Computed properties of Co5Ni2SiGe3 (P-6m2)

The starting structure is that of Co7Ge4 (P-6m2), with 2/7 of the Co replaced by Ni and 1/4 of the Ge replaced by Si in one ordered arrangement.

Structure relaxed by PBEsol in the program VASP. Also run on that structure: r2SCAN (VASP). Relaxed separately: the machine-learned potential PET-OMat-S.

Computing times, on virtual CPUs of a shared server
Method | k-points | One run
PBEsol (VASP) | 10×10×4 | 3.5 min on 8 CPUs
r2SCAN (VASP) | 10×10×4 | 6.3 min on 12 CPUs
PET-OMat-S | n/a | under 1 s on 1 CPU
One run is the wall time to compute the 11-atom cell from scratch, at fixed geometry with those k-points, plus any analysis of its bands, orbitals and charges, which differs between methods.

A machine-learned potential finds that this structure, once disturbed, distorts and gains at least 20 meV per atom. The density of states is a broadened average over interpolated bands, and can be 20% or more from the value at the Fermi level itself. The spins were started parallel, and another order may lie lower. The k-mesh alone can make changes of about 3% in the density of states, so its trend here is hardly resolved.

Property | Method and value
Formation energy (eV/atom) | PBEsol gives −0.282, PET-OMat-S gives −0.205
Spin moment per atom (μB) | PBEsol gives 0.20, r2SCAN gives 0.42
Volume per atom (Å³) | PBEsol gives 11.59, PET-OMat-S gives 12.07
Bulk modulus (GPa) | PET-OMat-S gives 170
Density of states within 0.4 eV of E_F (states/eV per atom) | PBEsol gives 0.88, r2SCAN gives 0.66

It has no band gap in PBEsol, and the states at the Fermi level are mainly Co d.

At 0 K, PET-OMat-S finds it unstable, with imaginary vibration in a supercell of 44 atoms (down to 33i cm⁻¹).

The crystal is hexagonal (P-6m2). Its primitive cell in extended XYZ format, in Å:
11
Lattice="3.8854 0 0 -1.9427 3.3648 0 0 0 9.7558" pbc="T T T"
Si 0 0 4.878
Co 1.943 1.122 8.596
Co 1.943 1.122 3.68
Co 1.943 1.122 1.16
Co 1.943 1.122 6.076
Co 0 2.243 4.878
Ni 0 0 7.321
Ni 0 0 2.435
Ge 0 2.243 7.339
Ge 0 2.243 2.417
Ge 0 0 0